Relaxed structures: Ti3SiO8

One point defect at a time was put into Ti3SiO8: O vacancy (site 3 of 8); O vacancy (site 6 of 8); Ti vacancy (5-fold site). The perfect cell has 36 atoms. Its lattice was held, and the atoms relaxed.

Ti3SiO8 (Cm), relaxed in r2SCAN:
{"group": "Cm", "cell": {"a": 11.939, "b": 3.654, "c": 6.414, "beta": 107.35}, "sites": [["O", "2a", 0.064, 0, 0.3575], ["O", "2a", 0.1397, 0, 0.027], ["O", "2a", 0.1402, 0.5, 0.7121], ["O", "2a", 0.2273, 0.5, 0.3396], ["O", "2a", 0.2614, 0, 0.6204], ["O", "2a", 0.3475, 0, 0.2952], ["O", "2a", 0.3686, 0.5, 0.9898], ["O", "2a", 0.4439, 0.5, 0.6268], ["Si", "2a", 0.1973, 0, 0.3012], ["Ti", "2a", 0.1041, 0, 0.7382], ["Ti", "2a", 0.3037, 0.5, 0.7042], ["Ti", "2a", 0.4023, 0.5, 0.2879]]}

Ti3SiO8 (Cm), relaxed in PBEsol:
{"group": "Cm", "cell": {"a": 11.934, "b": 3.656, "c": 6.391, "beta": 107.3}, "sites": [["O", "2a", 0.0636, 0, 0.3581], ["O", "2a", 0.1399, 0, 0.0255], ["O", "2a", 0.1402, 0.5, 0.7111], ["O", "2a", 0.2278, 0.5, 0.3397], ["O", "2a", 0.2613, 0, 0.6198], ["O", "2a", 0.348, 0, 0.2954], ["O", "2a", 0.3684, 0.5, 0.9906], ["O", "2a", 0.4438, 0.5, 0.6277], ["Si", "2a", 0.1977, 0, 0.302], ["Ti", "2a", 0.1042, 0, 0.736], ["Ti", "2a", 0.3033, 0.5, 0.7046], ["Ti", "2a", 0.402, 0.5, 0.2896]]}

A neutral O vacancy (site 3 of 8) in Ti3SiO8 (Cm), 36-atom cell, spin-polarized, relaxed in r2SCAN:
35
Lattice="1.8917 -3.6537 -6.1282 -4.0776 1.8268 -6.1077 5.9694 5.4805 -0.0205" pbc="T T T"
O 1.569 1.796 -10.499
Ti -0.396 -1.84 -10.16
O 3.743 3.622 -10.104
O -0.097 0.06 -9.868
O 1.806 -0.011 -8.375
O 1.818 3.632 -8.345
O -0.2 -1.79 -8.212
O -0.16 1.855 -8.211
Si 0.1 0.067 -8.034
O 4.257 1.801 -7.965
Ti 3.586 -0.001 -7.912
O -1.739 0.076 -7.879
Si 0.128 3.642 -7.947
Ti 3.595 3.653 -7.866
O 0.308 -0.016 -6.376
O 6.115 1.826 -6.286
O 0.359 3.668 -6.295
O 3.392 -0.008 -6.097
O 3.5 3.696 -6.081
Ti 0.047 -0.001 -4.654
O -0.42 1.849 -4.548
Ti 6.068 1.832 -4.515
Ti 0.186 3.651 -4.53
Ti 3.709 0.023 -4.362
Ti 3.722 3.661 -4.294
O 5.739 3.664 -4.304
O 1.79 0.077 -3.895
O 4.035 1.821 -3.806
O 1.874 3.588 -3.845
O 4.147 5.44 -3.643
Ti 1.726 0.018 -2.056
O 3.908 3.603 -2.054
O -0.053 0.003 -1.904
Si 4.171 5.375 -1.815
O 2.371 1.781 -1.718

A neutral O vacancy (site 3 of 8) in Ti3SiO8 (Cm), 36-atom cell, spin-polarized, relaxed in PBEsol:
35
Lattice="1.8852 -3.6562 -6.1064 -4.0816 1.8281 -6.0916 5.9669 5.4843 -0.0149" pbc="T T T"
O 1.56 1.793 -10.442
Ti -0.396 -1.84 -10.109
O 3.748 3.625 -10.082
O -0.116 0.046 -9.838
O 1.8 -0.017 -8.357
O 1.817 3.635 -8.317
O -0.202 -1.802 -8.189
O -0.171 1.854 -8.185
Si 0.092 0.075 -8.005
Ti 3.584 -0.004 -7.89
O -1.744 0.066 -7.86
O 4.242 1.807 -7.929
Si 0.112 3.647 -7.927
Ti 3.591 3.656 -7.853
O 0.304 -0.025 -6.347
O 0.35 3.678 -6.27
O 6.103 1.828 -6.243
O 3.397 -0.012 -6.078
O 3.511 3.701 -6.059
Ti 0.033 0.002 -4.627
Ti 6.05 1.832 -4.475
O -0.442 1.858 -4.547
Ti 0.181 3.658 -4.505
Ti 3.702 0.022 -4.341
Ti 3.727 3.663 -4.282
O 5.735 3.671 -4.265
O 1.784 0.082 -3.895
O 4.027 1.827 -3.781
O 1.881 3.591 -3.841
O 4.124 5.453 -3.635
Ti 1.726 0.016 -2.059
O 3.898 3.611 -2.048
O -0.058 0 -1.903
Si 4.164 5.378 -1.798
O 2.364 1.781 -1.718

A neutral O vacancy (site 6 of 8) in Ti3SiO8 (Cm), 36-atom cell, spin-polarized, relaxed in r2SCAN:
35
Lattice="1.8917 -3.6537 -6.1282 -4.0776 1.8268 -6.1077 5.9694 5.4805 -0.0205" pbc="T T T"
O 1.618 1.733 -10.669
Ti -0.477 -1.799 -10.469
O -0.153 0.011 -9.854
O 3.654 3.594 -9.94
O 1.732 -0.02 -8.26
O -0.227 -1.803 -8.233
O -0.192 1.81 -8.175
Si 0.092 3.608 -8.232
Ti 3.71 0.025 -7.952
O 4.304 1.807 -8.003
O -1.789 0.019 -7.903
Si -0.002 -0.01 -7.938
Ti -2.362 1.842 -7.873
O 1.687 3.584 -7.882
Ti 3.561 3.64 -7.852
O 6.301 1.869 -6.417
O 0.194 -0.033 -6.28
O 3.417 -0.008 -6.1
O -2.693 1.859 -6.078
O 3.667 3.602 -6.059
Ti 6.126 1.821 -4.69
O -0.365 1.947 -4.562
Ti 0.125 0.038 -4.507
Ti 3.635 -0.05 -4.402
O 5.776 3.637 -4.29
Ti 3.748 3.674 -4.293
Ti 0.096 3.653 -3.994
O 1.925 3.475 -3.888
O 4.049 5.521 -3.856
O 1.856 0.147 -3.847
O 4.16 1.769 -3.837
O -0.081 0.128 -2.286
O 3.983 3.642 -2.125
Si 4.206 5.549 -1.948
O 2.551 1.83 -1.645

A neutral O vacancy (site 6 of 8) in Ti3SiO8 (Cm), 36-atom cell, spin-polarized, relaxed in PBEsol:
35
Lattice="1.8852 -3.6562 -6.1064 -4.0816 1.8281 -6.0916 5.9669 5.4843 -0.0149" pbc="T T T"
O 1.606 1.737 -10.616
Ti -0.474 -1.799 -10.433
O 3.656 3.601 -9.91
O -0.157 0.007 -9.807
O -0.236 -1.807 -8.201
O 1.739 -0.018 -8.222
O -0.201 1.818 -8.151
Si 0.082 3.614 -8.213
O 4.289 1.806 -7.967
O -1.799 0.017 -7.876
Si -0.01 -0.011 -7.911
Ti 3.707 0.019 -7.923
Ti -2.366 1.84 -7.862
O 1.692 3.589 -7.891
Ti 3.562 3.641 -7.84
O 6.288 1.864 -6.375
O 0.183 -0.028 -6.25
O 3.425 -0.017 -6.091
O -2.678 1.875 -6.064
O 3.652 3.61 -6.043
Ti 6.109 1.822 -4.647
Ti 0.111 0.032 -4.478
O -0.364 1.946 -4.534
Ti 3.637 -0.054 -4.381
O 5.767 3.639 -4.26
Ti 3.74 3.679 -4.28
Ti 0.086 3.655 -3.977
O 1.912 3.505 -3.892
O 1.853 0.131 -3.839
O 4.138 1.777 -3.842
O 4.04 5.523 -3.83
O -0.08 0.122 -2.273
O 3.967 3.638 -2.104
Si 4.198 5.55 -1.933
O 2.532 1.831 -1.657

A neutral Ti vacancy (5-fold site) in Ti3SiO8 (Cm), 36-atom cell, spin-polarized, relaxed in r2SCAN:
35
Lattice="1.8917 -3.6537 -6.1282 -4.0776 1.8268 -6.1077 5.9694 5.4805 -0.0205" pbc="T T T"
O 1.546 1.862 -10.643
O 3.725 3.706 -9.921
O -0.024 0.064 -9.829
O 1.822 -0.03 -8.361
O 1.779 3.658 -8.368
O -0.183 1.907 -8.195
Si 0.112 -0.094 -8.058
O -0.168 -1.84 -8
O -1.698 0.023 -7.954
O 4.256 1.829 -7.978
Ti 3.643 3.627 -7.989
Si 0.067 3.665 -8.023
Ti 3.629 0.024 -7.831
O 0.3 0.051 -6.378
O 6.131 1.851 -6.316
O 0.236 3.656 -6.287
O 3.346 0.043 -6.054
O -2.131 1.215 -6.131
O 3.381 3.727 -6.117
Ti 0.059 0.058 -4.642
O -0.178 1.879 -4.53
O 5.642 3.643 -4.541
Ti 3.632 3.718 -4.386
Ti 3.678 -0.017 -4.296
Ti 6.15 1.861 -4.336
Ti 0.068 3.629 -4.314
O 1.784 -0.026 -3.858
O 3.947 1.872 -3.762
O 1.848 3.702 -3.79
O 4.161 5.406 -3.693
O -0.059 0.038 -1.956
Ti 1.715 0.053 -1.928
O 3.889 3.624 -1.908
Si 4.164 5.554 -1.943
O 2.308 1.83 -1.756

A neutral Ti vacancy (5-fold site) in Ti3SiO8 (Cm), 36-atom cell, spin-polarized, relaxed in PBEsol (doubtful):
35
Lattice="1.8852 -3.6562 -6.1064 -4.0816 1.8281 -6.0916 5.9669 5.4843 -0.0149" pbc="T T T"
O 1.517 1.873 -10.583
O 3.718 3.692 -9.901
O -0.03 0.061 -9.833
O 1.817 -0.012 -8.342
O 1.774 3.657 -8.332
O -0.185 1.876 -8.167
Si 0.102 -0.046 -8.057
O -0.169 -1.833 -7.985
O -1.709 0.006 -7.962
Si 6.039 1.878 -7.99
Ti 3.62 3.631 -7.982
Si 0.066 3.667 -7.97
O 4.243 1.83 -7.935
Ti 3.608 0.021 -7.836
O 0.279 0.035 -6.358
O 6.13 1.878 -6.27
O 0.227 3.657 -6.256
O -2.187 1.213 -6.167
O 3.41 3.718 -6.095
O 3.339 0.048 -6.045
Ti 0.062 0.057 -4.605
O -0.155 1.864 -4.466
O 5.632 3.659 -4.481
Ti 6.144 1.859 -4.365
Ti 0.071 3.649 -4.381
Ti 3.631 3.711 -4.366
Ti 3.641 -0.013 -4.291
O 1.772 -0.046 -3.832
O 1.847 3.726 -3.797
O 3.939 1.871 -3.741
O 4.18 5.417 -3.65
O -0.068 0.034 -1.903
O 3.886 3.642 -1.918
Ti 1.729 0.041 -1.837
O 2.32 1.835 -1.743
